Relaxed structures from a DFT study of S on O's site in Dy2O3 (Ia-3)

They can include metastable forms and reference structures, such as a clean host or a free molecule. Learned potentials proposed many of the starting structures, and made any amorphous part.

A periodic cell (Dy64O95S), relaxed in r2SCAN:
160
Lattice="-10.5989 -10.5989 0 -10.5989 0 -10.5989 0 -10.5989 -10.5989" pbc="T T T"
O -12.086 -11.96 -20.189
O -14.867 -14.394 -19.827
O -17.28 -16.949 -19.708
Dy -13.604 -15.893 -18.553
Dy -12.946 -10.604 -18.595
Dy -15.916 -13.241 -18.218
Dy -10.573 -7.981 -18.21
O -9.17 -9.593 -17.516
O -16.827 -19.777 -17.353
O -17.27 -14.85 -17.398
O -14.551 -11.64 -17.405
O -14.872 -17.394 -17.275
O -11.721 -12.174 -17.35
O -19.636 -17.257 -17.021
O -14.411 -14.522 -16.959
O -12.103 -9.291 -17.003
Dy -18.335 -18.802 -16.101
Dy -10.587 -10.777 -16.105
Dy -13.253 -18.206 -15.906
Dy -15.876 -15.872 -15.895
Dy -10.604 -15.886 -15.907
Dy -18.551 -13.596 -15.902
Dy -13.279 -12.92 -15.909
Dy -10.556 -5.368 -15.841
O -14.392 -19.837 -14.861
O -17.342 -17.255 -14.882
O -12.101 -14.525 -14.861
O -9.078 -11.97 -14.865
O -14.399 -9.234 -14.846
S -9.749 -8.813 -14.681
O -11.638 -17.393 -14.541
O -16.941 -14.403 -14.524
O -14.852 -12.094 -14.529
O -11.955 -11.657 -14.473
O -6.659 -9.551 -14.457
O -14.512 -16.945 -14.404
O -19.805 -14.86 -14.39
O -9.226 -14.848 -14.409
O -11.725 -6.712 -14.396
Dy -15.887 -18.557 -13.606
Dy -10.597 -13.239 -13.605
Dy -12.896 -15.9 -13.255
Dy -13.552 -10.597 -13.269
Dy -2.981 -10.604 -13.253
Dy -18.199 -15.917 -13.249
Dy -8.276 -10.593 -13.241
Dy -12.945 -5.242 -13.244
Dy -10.595 -18.55 -12.922
Dy -15.884 -13.258 -12.913
Dy -5.314 -13.238 -12.908
Dy -10.717 -7.803 -12.628
O -11.963 -20.154 -12.108
O -9.226 -16.946 -12.109
O -14.515 -14.864 -12.096
O -17.26 -11.658 -12.114
O -6.682 -11.624 -12.103
O -11.636 -14.394 -11.98
O -20.137 -12.098 -11.982
O -9.557 -12.072 -11.985
O -12.015 -9.537 -12.022
O -14.857 -9.114 -11.979
O -4.249 -9.1 -11.985
O -6.345 -6.814 -11.978
O -9.227 -6.262 -12.008
O -11.655 -3.762 -11.961
O -12.09 -17.27 -11.657
O -17.378 -14.545 -11.653
O -14.374 -11.98 -11.666
O -6.818 -14.514 -11.649
O -3.82 -11.954 -11.645
O -9.124 -9.2 -11.609
O -12.189 -6.574 -11.525
Dy -7.951 -18.209 -10.61
Dy -15.879 -15.913 -10.601
Dy -10.595 -15.901 -10.612
Dy -5.318 -15.881 -10.599
Dy -13.24 -13.603 -10.596
Dy -18.533 -12.922 -10.622
Dy -7.964 -12.895 -10.604
Dy -15.882 -10.619 -10.63
Dy -10.608 -10.604 -10.585
Dy -5.31 -10.579 -10.61
Dy -13.295 -8.302 -10.561
Dy -2.641 -8.29 -10.616
Dy -7.943 -7.589 -10.576
Dy -10.606 -5.23 -10.55
Dy -13.27 -2.969 -10.599
O -9.115 -14.511 -9.572
O -17.375 -9.237 -9.597
O -12.097 -11.982 -9.543
O -6.795 -9.216 -9.548
O -14.43 -6.662 -9.549
O -3.787 -6.682 -9.545
O -9.087 -3.922 -9.542
O -16.908 -12.135 -9.261
O -9.563 -17.395 -9.248
O -14.829 -14.433 -9.224
O -6.353 -12.084 -9.241
O -11.648 -9.097 -9.216
O -1.045 -9.101 -9.248
O -9.564 -6.779 -9.213
O -11.96 -14.871 -9.1
O -9.232 -11.646 -9.097
O -14.522 -9.571 -9.113
O -3.939 -9.547 -9.126
O -6.659 -6.34 -9.092
O -11.989 -4.224 -9.088
O -9.208 -1.065 -9.13
Dy -10.599 -13.259 -8.28
Dy -15.881 -7.949 -8.335
Dy -5.287 -7.947 -8.279
Dy -10.594 -2.653 -8.325
Dy -8.292 -15.875 -7.978
Dy -18.156 -10.641 -8
Dy -7.611 -10.591 -7.951
Dy -12.901 -10.605 -7.941
Dy -8.282 -5.296 -7.938
Dy -2.957 -5.331 -7.929
Dy -10.601 -7.943 -7.604
Dy -5.277 -2.682 -7.616
O -14.507 -11.677 -6.805
O -9.227 -9.547 -6.8
O -11.979 -6.337 -6.803
O -6.656 -4.274 -6.791
O -9.566 -14.418 -6.656
O -11.633 -12.091 -6.672
O -6.344 -9.101 -6.672
O -4.212 -6.83 -6.651
O -1.336 -6.379 -6.746
O -9.547 -3.78 -6.675
O -6.774 -1.402 -6.361
O -6.806 -11.968 -6.348
O -12.094 -9.225 -6.343
O -9.105 -6.662 -6.34
O -3.783 -3.95 -6.344
Dy -13.223 -12.923 -5.304
Dy -10.594 -10.598 -5.303
Dy -5.302 -10.596 -5.298
Dy -7.949 -8.289 -5.302
Dy -2.596 -7.641 -5.253
Dy -5.278 -5.325 -5.3
Dy -7.923 -3.004 -5.3
Dy -5.272 -0.042 -5.305
O -9.099 -11.972 -4.263
O -6.798 -6.674 -4.259
O -1.465 -3.923 -4.265
O -9.549 -9.105 -3.935
O -6.329 -3.815 -3.929
O -4.235 -1.519 -3.927
O -11.961 -11.644 -3.807
O -6.673 -9.551 -3.809
O -3.941 -6.349 -3.793
Dy -10.589 -13.249 -2.998
Dy -5.3 -7.952 -2.99
Dy -8.284 -10.602 -2.66
Dy -7.608 -5.301 -2.656
O -3.966 -4.218 -1.484
O -6.343 -6.787 -1.375
O -9.097 -9.226 -1.062
Dy -10.584 -10.595 -0.011

A periodic cell (Dy64O95S, charge +2), relaxed in r2SCAN:
160
Lattice="-10.5989 -10.5989 0 -10.5989 0 -10.5989 0 -10.5989 -10.5989" pbc="T T T"
O -12.075 -11.98 -20.196
O -14.852 -14.4 -19.85
O -17.252 -16.941 -19.742
Dy -12.971 -10.631 -18.636
Dy -13.59 -15.894 -18.549
Dy -15.902 -13.244 -18.235
Dy -10.584 -7.964 -18.221
O -17.254 -14.839 -17.405
O -14.55 -11.652 -17.407
O -16.872 -19.708 -17.313
O -14.87 -17.384 -17.272
O -11.705 -12.152 -17.312
O -9.193 -9.545 -17.284
O -19.584 -17.196 -17.098
O -12.195 -9.304 -17.083
O -14.403 -14.522 -16.965
Dy -18.354 -18.739 -16.082
Dy -10.717 -10.742 -16.051
Dy -13.258 -18.206 -15.899
Dy -15.87 -15.858 -15.893
Dy -10.611 -15.883 -15.896
Dy -18.516 -13.576 -15.902
Dy -13.303 -12.929 -15.898
S -10.355 -8.188 -15.016
O -14.443 -19.828 -14.852
O -17.358 -17.222 -14.863
O -12.105 -14.514 -14.851
O -9.129 -11.855 -14.856
O -14.406 -9.248 -14.859
O -11.646 -17.386 -14.538
O -16.939 -14.385 -14.517
O -14.863 -12.097 -14.518
O -6.819 -9.477 -14.462
O -11.484 -7.011 -14.479
O -14.525 -16.945 -14.397
O -19.811 -14.878 -14.423
O -9.227 -14.804 -14.399
O -11.984 -11.636 -14.437
Dy -15.904 -18.532 -13.592
Dy -10.618 -13.241 -13.585
Dy -12.909 -15.896 -13.251
Dy -2.988 -10.601 -13.256
Dy -18.196 -15.883 -13.236
Dy -8.224 -10.664 -13.186
Dy -13.594 -10.605 -13.243
Dy -12.933 -5.262 -13.203
Dy -10.598 -18.547 -12.928
Dy -5.288 -13.258 -12.917
Dy -15.898 -13.245 -12.893
Dy -10.635 -7.905 -12.483
O -11.974 -20.15 -12.118
O -9.225 -16.942 -12.121
O -14.526 -14.854 -12.087
O -17.269 -11.641 -12.086
O -6.668 -11.648 -12.127
O -11.649 -14.386 -11.972
O -20.143 -12.111 -11.973
O -9.54 -12.099 -11.966
O -11.996 -9.583 -12.013
O -14.86 -9.109 -11.968
O -4.266 -9.105 -11.99
O -6.34 -6.787 -11.967
O -9.211 -6.287 -12.006
O -11.646 -3.798 -11.968
O -12.096 -17.266 -11.661
O -9.08 -9.236 -11.676
O -17.392 -14.52 -11.63
O -6.779 -14.525 -11.65
O -14.397 -11.974 -11.636
O -3.813 -11.97 -11.649
O -12.141 -6.626 -11.573
Dy -7.951 -18.216 -10.628
Dy -15.883 -15.889 -10.592
Dy -10.601 -15.91 -10.618
Dy -13.254 -13.6 -10.594
Dy -18.538 -12.897 -10.597
Dy -7.947 -12.927 -10.592
Dy -15.907 -10.609 -10.6
Dy -5.296 -10.588 -10.607
Dy -2.645 -8.28 -10.624
Dy -7.902 -7.577 -10.557
Dy -13.247 -2.975 -10.599
Dy -10.612 -10.66 -10.55
Dy -13.301 -8.323 -10.546
Dy -10.582 -5.225 -10.535
O -9.122 -14.51 -9.592
O -17.397 -9.226 -9.555
O -6.8 -9.227 -9.56
O -14.402 -6.668 -9.553
O -12.097 -11.983 -9.537
O -3.796 -6.673 -9.547
O -9.089 -3.908 -9.525
O -9.554 -17.405 -9.26
O -1.04 -9.097 -9.257
O -14.844 -14.413 -9.209
O -16.94 -12.094 -9.212
O -6.348 -12.091 -9.249
O -11.631 -9.11 -9.221
O -9.559 -6.79 -9.219
O -11.964 -14.873 -9.094
O -9.224 -11.66 -9.094
O -14.524 -9.566 -9.093
O -3.948 -9.55 -9.142
O -6.669 -6.338 -9.088
O -11.974 -4.23 -9.088
O -9.23 -1.017 -9.088
Dy -10.606 -13.256 -8.293
Dy -5.301 -7.955 -8.299
Dy -15.881 -7.936 -8.324
Dy -10.589 -2.646 -8.306
Dy -8.235 -15.854 -8.038
Dy -18.195 -10.611 -7.956
Dy -12.909 -10.609 -7.92
Dy -7.611 -10.595 -7.947
Dy -8.282 -5.292 -7.916
Dy -2.973 -5.308 -7.949
Dy -10.6 -7.947 -7.593
Dy -5.292 -2.659 -7.599
O -14.525 -11.655 -6.769
O -9.226 -9.554 -6.794
O -11.979 -6.339 -6.793
O -6.67 -4.249 -6.767
O -9.537 -14.384 -6.684
O -11.648 -12.113 -6.665
O -6.341 -9.102 -6.676
O -4.253 -6.818 -6.675
O -1.343 -6.388 -6.74
O -9.548 -3.773 -6.66
O -6.799 -11.968 -6.36
O -12.099 -9.233 -6.332
O -9.105 -6.659 -6.33
O -3.791 -3.944 -6.344
O -6.794 -1.368 -6.342
Dy -10.498 -15.846 -5.39
Dy -2.717 -7.688 -5.386
Dy -13.236 -12.933 -5.294
Dy -10.591 -10.608 -5.296
Dy -5.315 -10.611 -5.303
Dy -7.946 -8.289 -5.299
Dy -5.287 -5.295 -5.292
Dy -7.948 -2.97 -5.292
Dy -5.298 -0.024 -5.296
O -9.097 -11.983 -4.255
O -6.769 -6.667 -4.258
O -1.467 -4.017 -4.265
O -9.552 -9.111 -3.937
O -6.336 -3.799 -3.931
O -4.256 -1.504 -3.93
O -11.97 -11.683 -3.8
O -6.669 -9.549 -3.804
O -3.834 -6.383 -3.831
Dy -10.579 -13.259 -2.994
Dy -5.293 -7.957 -2.997
Dy -8.285 -10.602 -2.657
Dy -7.608 -5.296 -2.659
O -3.908 -4.257 -1.531
O -6.334 -6.789 -1.393
O -9.099 -9.229 -1.067
Dy -10.594 -10.589 -0.025
Dy -5.293 -5.307 -0.017

A periodic cell (Dy64O95S, charge +4), relaxed in r2SCAN:
160
Lattice="-10.5989 -10.5989 0 -10.5989 0 -10.5989 0 -10.5989 -10.5989" pbc="T T T"
O -12.117 -11.969 -20.134
O -14.865 -14.422 -19.828
O -17.255 -16.949 -19.701
Dy -12.97 -10.593 -18.592
Dy -13.596 -15.9 -18.543
Dy -15.923 -13.258 -18.218
Dy -10.615 -7.921 -18.214
O -17.268 -14.857 -17.386
O -14.551 -11.658 -17.396
O -16.886 -19.692 -17.297
O -14.87 -17.38 -17.27
O -11.704 -12.163 -17.263
O -9.181 -9.51 -17.291
O -19.705 -17.274 -16.934
O -14.396 -14.527 -16.939
O -12.066 -9.287 -16.926
Dy -10.569 -10.731 -16.215
Dy -18.353 -18.797 -16.054
Dy -13.268 -18.215 -15.899
Dy -15.894 -15.883 -15.885
Dy -10.627 -15.897 -15.916
Dy -18.563 -13.58 -15.897
Dy -13.347 -12.972 -15.943
O -17.381 -17.243 -14.862
O -14.474 -9.222 -14.89
O -14.465 -19.823 -14.847
O -12.073 -14.42 -14.804
O -9.195 -11.889 -14.817
O -11.564 -6.838 -14.556
O -11.667 -17.364 -14.534
O -16.948 -14.387 -14.523
O -14.87 -12.114 -14.538
O -14.541 -16.947 -14.387
O -19.841 -14.86 -14.405
O -9.22 -14.857 -14.394
O -6.861 -9.506 -14.443
O -11.961 -11.408 -14.265
Dy -15.912 -18.534 -13.573
Dy -10.505 -13.389 -13.491
S -10.964 -10.423 -13.435
Dy -18.193 -15.851 -13.256
Dy -13.945 -10.601 -13.258
Dy -12.93 -5.268 -13.268
Dy -12.923 -15.9 -13.237
Dy -2.994 -10.595 -13.248
Dy -8.156 -10.765 -13.141
Dy -10.611 -18.541 -12.914
Dy -15.943 -13.282 -12.875
Dy -5.255 -13.29 -12.918
Dy -10.585 -7.666 -12.843
O -11.965 -9.649 -12.417
O -11.987 -20.14 -12.092
O -9.236 -16.933 -12.088
O -14.539 -14.851 -12.083
O -6.604 -11.7 -12.071
O -17.278 -11.626 -12.086
O -9.215 -6.253 -12.068
O -20.171 -12.094 -11.952
O -14.854 -9.089 -11.963
O -4.279 -9.102 -11.97
O -6.371 -6.778 -11.976
O -11.659 -3.822 -11.967
O -11.648 -14.418 -11.944
O -9.389 -12.283 -11.856
O -9.177 -9.219 -11.866
O -3.787 -11.978 -11.651
O -12.069 -6.721 -11.656
O -12.111 -17.264 -11.646
O -6.75 -14.567 -11.645
O -17.413 -14.506 -11.63
O -14.456 -11.979 -11.615
Dy -7.963 -18.213 -10.604
Dy -10.611 -15.929 -10.573
Dy -13.266 -13.606 -10.586
Dy -18.571 -12.893 -10.597
Dy -15.949 -10.611 -10.551
Dy -5.269 -10.608 -10.581
Dy -0.024 -10.579 -10.602
Dy -2.664 -8.272 -10.609
Dy -7.937 -7.593 -10.594
Dy -15.893 -5.321 -10.608
Dy -5.309 -5.296 -10.589
Dy -13.259 -2.989 -10.594
Dy -7.858 -13.03 -10.509
Dy -10.479 -10.719 -10.499
Dy -13.307 -8.267 -10.545
Dy -10.598 -5.239 -10.547
O -12.054 -11.972 -9.607
O -6.841 -9.241 -9.603
O -14.363 -6.689 -9.557
O -3.83 -6.665 -9.553
O -9.101 -14.567 -9.519
O -17.401 -9.223 -9.535
O -9.117 -3.91 -9.536
O -11.616 -9.135 -9.345
O -9.551 -17.415 -9.213
O -14.874 -14.398 -9.217
O -16.971 -12.086 -9.205
O -6.315 -12.076 -9.2
O -1.075 -9.097 -9.207
O -9.568 -6.796 -9.246
O -11.989 -14.857 -9.091
O -9.214 -11.675 -9.07
O -14.516 -9.545 -9.115
O -3.954 -9.538 -9.096
O -6.707 -6.351 -9.118
O -11.984 -4.256 -9.094
O -9.258 -1.014 -9.046
Dy -10.608 -13.294 -8.27
Dy -15.882 -7.935 -8.307
Dy -5.322 -7.934 -8.297
Dy -10.612 -2.669 -8.311
Dy -18.196 -10.613 -7.967
Dy -12.909 -10.619 -7.959
Dy -8.275 -15.909 -7.943
Dy -7.613 -10.588 -7.944
Dy -8.302 -5.303 -7.938
Dy -3.008 -5.305 -7.948
Dy -10.614 -7.95 -7.628
Dy -5.307 -2.663 -7.602
O -14.549 -11.631 -6.804
O -9.251 -9.543 -6.816
O -1.385 -6.37 -6.797
O -11.989 -6.342 -6.797
O -6.698 -4.249 -6.781
O -9.55 -14.409 -6.67
O -11.666 -12.104 -6.694
O -6.377 -9.094 -6.692
O -4.263 -6.813 -6.674
O -9.567 -3.775 -6.659
O -6.822 -11.974 -6.358
O -12.123 -9.227 -6.391
O -9.144 -6.661 -6.354
O -3.82 -3.927 -6.347
O -6.832 -1.359 -6.325
Dy -5.368 -10.586 -5.358
Dy -10.604 -15.863 -5.329
Dy -13.254 -12.907 -5.307
Dy -10.612 -10.603 -5.307
Dy -7.987 -8.283 -5.305
Dy -2.664 -7.627 -5.314
Dy -5.302 -5.3 -5.31
Dy -7.937 -3.004 -5.31
Dy -5.288 -0.033 -5.296
O -9.123 -11.97 -4.252
O -6.806 -6.669 -4.264
O -1.517 -3.939 -4.256
O -9.579 -9.099 -3.939
O -6.353 -3.803 -3.929
O -4.269 -1.496 -3.935
O -11.987 -11.646 -3.814
O -6.691 -9.551 -3.815
O -3.906 -6.355 -3.824
Dy -10.609 -13.24 -2.987
Dy -5.347 -7.91 -3.024
Dy -8.311 -10.59 -2.654
Dy -7.601 -5.316 -2.64
O -3.909 -4.282 -1.497
O -6.349 -6.811 -1.374
O -9.121 -9.222 -1.044

A periodic cell (Dy64O95S, charge -2), relaxed in r2SCAN:
160
Lattice="-10.5989 -10.5989 0 -10.5989 0 -10.5989 0 -10.5989 -10.5989" pbc="T T T"
O -12.077 -11.949 -20.179
O -17.302 -16.844 -19.895
O -14.852 -14.371 -19.849
Dy -13.577 -15.884 -18.554
Dy -12.939 -10.599 -18.58
Dy -15.902 -13.219 -18.227
Dy -10.583 -7.969 -18.188
O -9.189 -9.605 -17.527
O -16.775 -19.892 -17.355
O -17.287 -14.706 -17.42
O -14.541 -11.619 -17.386
O -14.712 -17.407 -17.296
O -11.711 -12.165 -17.326
O -19.808 -17.261 -16.954
O -14.421 -14.524 -16.995
O -12.118 -9.279 -16.987
Dy -18.259 -18.699 -16.199
Dy -10.59 -10.733 -16.062
Dy -15.993 -15.993 -16.029
Dy -13.231 -18.21 -15.892
Dy -10.595 -15.881 -15.899
Dy -18.548 -13.577 -15.896
Dy -13.296 -12.94 -15.906
Dy -10.581 -5.35 -15.832
O -14.372 -19.846 -14.85
O -12.096 -14.524 -14.859
O -9.084 -11.963 -14.854
O -17.362 -17.277 -14.758
O -14.396 -9.232 -14.833
S -9.687 -8.773 -14.686
O -11.614 -17.374 -14.53
O -16.974 -14.419 -14.529
O -14.862 -12.09 -14.528
O -14.513 -16.976 -14.416
O -19.825 -14.848 -14.368
O -9.225 -14.834 -14.401
O -11.969 -11.661 -14.449
O -6.619 -9.572 -14.431
O -11.747 -6.715 -14.385
Dy -15.887 -18.554 -13.584
Dy -10.6 -13.234 -13.589
Dy -12.919 -15.902 -13.265
Dy -8.266 -10.569 -13.251
Dy -18.207 -15.913 -13.239
Dy -13.563 -10.599 -13.25
Dy -2.973 -10.593 -13.247
Dy -12.94 -5.239 -13.229
Dy -10.593 -18.535 -12.911
Dy -15.896 -13.274 -12.93
Dy -5.31 -13.215 -12.913
Dy -10.733 -7.825 -12.63
O -11.958 -20.145 -12.098
O -9.225 -16.93 -12.112
O -14.522 -14.866 -12.087
O -17.259 -11.655 -12.113
O -6.678 -11.608 -12.095
O -11.643 -14.392 -11.973
O -20.138 -12.085 -11.973
O -9.555 -12.069 -11.974
O -12.031 -9.544 -11.998
O -14.867 -9.103 -11.97
O -4.235 -9.095 -11.963
O -9.24 -6.274 -11.997
O -11.641 -3.76 -11.95
O -6.337 -6.815 -11.932
O -12.096 -17.264 -11.653
O -6.807 -14.49 -11.679
O -14.382 -11.983 -11.66
O -17.374 -14.539 -11.633
O -3.816 -11.936 -11.63
O -9.131 -9.202 -11.593
O -12.194 -6.572 -11.51
Dy -7.944 -18.186 -10.617
Dy -10.567 -15.892 -10.578
Dy -13.238 -13.598 -10.591
Dy -18.526 -12.909 -10.617
Dy -7.963 -12.907 -10.59
Dy -21.172 -10.577 -10.594
Dy -15.878 -10.591 -10.591
Dy -10.611 -10.608 -10.571
Dy -5.313 -10.57 -10.605
Dy -2.636 -8.279 -10.603
Dy -7.95 -7.586 -10.572
Dy -5.285 -5.305 -10.591
Dy -13.26 -2.951 -10.598
Dy -13.333 -8.295 -10.515
Dy -10.605 -5.232 -10.548
O -9.101 -14.516 -9.569
O -17.389 -9.21 -9.595
O -12.09 -11.989 -9.531
O -6.796 -9.204 -9.537
O -3.792 -6.677 -9.534
O -14.45 -6.634 -9.544
O -9.08 -3.917 -9.54
O -16.911 -12.129 -9.25
O -9.566 -17.417 -9.236
O -14.831 -14.425 -9.217
O -6.353 -12.065 -9.24
O -11.646 -9.091 -9.204
O -1.059 -9.103 -9.241
O -9.56 -6.772 -9.201
O -11.961 -14.872 -9.088
O -9.228 -11.645 -9.081
O -14.523 -9.586 -9.096
O -3.942 -9.545 -9.107
O -6.661 -6.334 -9.076
O -11.969 -4.202 -9.089
O -9.203 -1.064 -9.135
Dy -10.565 -13.292 -8.263
Dy -5.289 -7.941 -8.273
Dy -10.582 -2.637 -8.314
Dy -16.02 -7.805 -8.236
Dy -18.147 -10.62 -7.983
Dy -8.191 -16.006 -7.863
Dy -12.911 -10.604 -7.938
Dy -7.608 -10.585 -7.944
Dy -8.282 -5.292 -7.932
Dy -2.965 -5.325 -7.923
Dy -10.598 -7.939 -7.599
Dy -5.275 -2.671 -7.606
O -14.493 -11.698 -6.793
O -9.218 -9.537 -6.795
O -11.927 -6.315 -6.806
O -6.655 -4.274 -6.789
O -11.616 -12.095 -6.66
O -6.34 -9.084 -6.664
O -1.39 -6.369 -6.732
O -9.541 -3.775 -6.672
O -9.567 -14.426 -6.622
O -4.234 -6.822 -6.642
O -6.773 -1.426 -6.353
O -6.807 -11.92 -6.33
O -12.076 -9.23 -6.34
O -9.089 -6.656 -6.331
O -3.783 -3.949 -6.336
Dy -13.217 -12.918 -5.297
Dy -10.589 -10.596 -5.301
Dy -5.3 -10.588 -5.293
Dy -7.946 -8.283 -5.295
Dy -5.281 -5.312 -5.292
Dy -7.928 -2.994 -5.298
Dy -5.279 -0.045 -5.287
Dy -2.605 -7.629 -5.244
O -6.798 -6.663 -4.27
O -9.098 -11.955 -4.246
O -1.491 -3.905 -4.227
O -9.55 -9.092 -3.931
O -6.329 -3.797 -3.934
O -4.204 -1.527 -3.912
O -11.952 -11.628 -3.801
O -6.673 -9.542 -3.803
O -3.946 -6.334 -3.783
Dy -10.588 -13.24 -2.988
Dy -5.299 -7.946 -2.992
Dy -7.603 -5.287 -2.659
Dy -8.282 -10.593 -2.65
O -3.942 -4.172 -1.515
O -6.336 -6.772 -1.426
O -9.102 -9.219 -1.069
Dy -5.293 -5.27 -0.041

A periodic cell (Dy64O95S, charge -1, atomic moments summing to 0.6 μB), relaxed in r2SCAN:
160
Lattice="-10.5989 -10.5989 0 -10.5989 0 -10.5989 0 -10.5989 -10.5989" pbc="T T T"
O -12.08 -11.962 -20.176
O -17.29 -16.899 -19.815
O -14.855 -14.389 -19.828
Dy -12.936 -10.608 -18.577
Dy -13.587 -15.895 -18.543
Dy -15.908 -13.237 -18.212
Dy -10.581 -7.977 -18.192
O -9.174 -9.596 -17.52
O -16.789 -19.87 -17.352
O -17.281 -14.777 -17.41
O -14.542 -11.639 -17.39
O -14.769 -17.413 -17.283
O -11.708 -12.172 -17.325
O -19.747 -17.26 -16.981
O -14.423 -14.538 -16.961
O -12.108 -9.287 -16.985
Dy -18.274 -18.738 -16.171
Dy -10.585 -10.749 -16.069
Dy -15.952 -15.962 -15.975
Dy -13.238 -18.213 -15.892
Dy -10.598 -15.891 -15.895
Dy -18.548 -13.596 -15.892
Dy -13.287 -12.937 -15.9
Dy -15.899 -10.6 -15.889
Dy -10.57 -5.365 -15.829
O -12.097 -14.529 -14.852
O -9.082 -11.969 -14.854
O -14.378 -19.847 -14.846
O -17.357 -17.275 -14.794
O -14.397 -9.241 -14.833
S -9.699 -8.78 -14.685
O -11.626 -17.389 -14.525
O -16.947 -14.427 -14.528
O -14.856 -12.101 -14.521
O -11.96 -11.66 -14.453
O -14.517 -16.962 -14.412
O -19.815 -14.86 -14.37
O -9.227 -14.846 -14.397
O -6.636 -9.564 -14.447
O -11.739 -6.721 -14.385
Dy -15.888 -18.561 -13.589
Dy -10.597 -13.241 -13.588
Dy -12.91 -15.905 -13.256
Dy -18.202 -15.922 -13.236
Dy -13.562 -10.605 -13.25
Dy -8.268 -10.582 -13.245
Dy -2.977 -10.606 -13.242
Dy -12.94 -5.249 -13.228
Dy -10.594 -18.548 -12.906
Dy -15.889 -13.277 -12.916
Dy -5.311 -13.232 -12.904
Dy -10.729 -7.821 -12.625
O -11.96 -20.157 -12.095
O -9.224 -16.943 -12.104
O -14.518 -14.871 -12.083
O -17.256 -11.662 -12.105
O -6.68 -11.62 -12.094
O -11.637 -14.401 -11.967
O -20.138 -12.098 -11.97
O -9.553 -12.076 -11.971
O -12.024 -9.548 -12.004
O -14.866 -9.115 -11.964
O -4.242 -9.103 -11.966
O -9.235 -6.276 -11.996
O -6.34 -6.821 -11.944
O -11.647 -3.767 -11.949
O -6.811 -14.509 -11.658
O -14.382 -11.987 -11.651
O -12.094 -17.27 -11.647
O -17.376 -14.547 -11.636
O -3.815 -11.953 -11.628
O -9.13 -9.208 -11.599
O -12.195 -6.581 -11.51
Dy -7.946 -18.203 -10.612
Dy -10.579 -15.905 -10.585
Dy -5.304 -15.88 -10.616
Dy -13.239 -13.605 -10.585
Dy -18.529 -12.921 -10.613
Dy -7.961 -12.909 -10.588
Dy -21.176 -10.592 -10.592
Dy -15.882 -10.608 -10.597
Dy -10.607 -10.611 -10.571
Dy -5.311 -10.582 -10.6
Dy -2.639 -8.29 -10.6
Dy -7.948 -7.596 -10.569
Dy -5.283 -5.315 -10.589
Dy -13.262 -2.969 -10.591
Dy -13.319 -8.303 -10.527
Dy -10.608 -5.24 -10.543
O -17.389 -9.227 -9.584
O -9.094 -14.532 -9.547
O -12.094 -11.989 -9.527
O -6.797 -9.218 -9.535
O -14.444 -6.653 -9.535
O -3.79 -6.685 -9.533
O -9.083 -3.927 -9.535
O -9.559 -17.418 -9.236
O -14.83 -14.437 -9.213
O -16.91 -12.139 -9.248
O -6.351 -12.083 -9.232
O -11.65 -9.102 -9.204
O -1.052 -9.108 -9.236
O -9.562 -6.782 -9.2
O -11.959 -14.879 -9.088
O -9.231 -11.656 -9.083
O -14.536 -9.566 -9.084
O -3.938 -9.556 -9.108
O -6.662 -6.345 -9.079
O -11.977 -4.219 -9.077
O -9.204 -1.072 -9.124
Dy -10.581 -13.286 -8.261
Dy -5.288 -7.952 -8.27
Dy -15.958 -7.877 -8.271
Dy -10.585 -2.651 -8.31
Dy -18.148 -10.64 -7.983
Dy -8.24 -15.952 -7.912
Dy -12.912 -10.607 -7.93
Dy -7.611 -10.598 -7.939
Dy -8.281 -5.303 -7.927
Dy -2.96 -5.333 -7.918
Dy -10.601 -7.948 -7.596
Dy -5.275 -2.683 -7.603
O -14.5 -11.696 -6.792
O -9.223 -9.548 -6.791
O -11.947 -6.331 -6.796
O -6.656 -4.281 -6.783
O -11.624 -12.098 -6.661
O -6.343 -9.1 -6.661
O -1.368 -6.38 -6.73
O -9.544 -3.785 -6.667
O -9.563 -14.432 -6.633
O -4.225 -6.831 -6.64
O -6.806 -11.95 -6.331
O -12.083 -9.235 -6.332
O -9.096 -6.667 -6.328
O -3.784 -3.956 -6.333
O -6.773 -1.425 -6.349
Dy -13.219 -12.928 -5.295
Dy -10.59 -10.606 -5.295
Dy -7.948 -8.293 -5.291
Dy -5.281 -5.325 -5.288
Dy -7.926 -3.006 -5.293
Dy -5.274 -0.052 -5.288
Dy -2.605 -7.639 -5.242
O -6.798 -6.676 -4.259
O -9.095 -11.972 -4.246
O -1.48 -3.921 -4.236
O -9.551 -9.106 -3.924
O -6.329 -3.81 -3.926
O -4.215 -1.531 -3.912
O -11.955 -11.642 -3.795
O -6.673 -9.555 -3.799
O -3.943 -6.345 -3.78
Dy -10.588 -13.252 -2.987
Dy -5.298 -7.955 -2.986
Dy -7.604 -5.298 -2.654
Dy -8.282 -10.605 -2.647
O -3.95 -4.2 -1.495
O -6.339 -6.785 -1.399
O -9.099 -9.23 -1.061
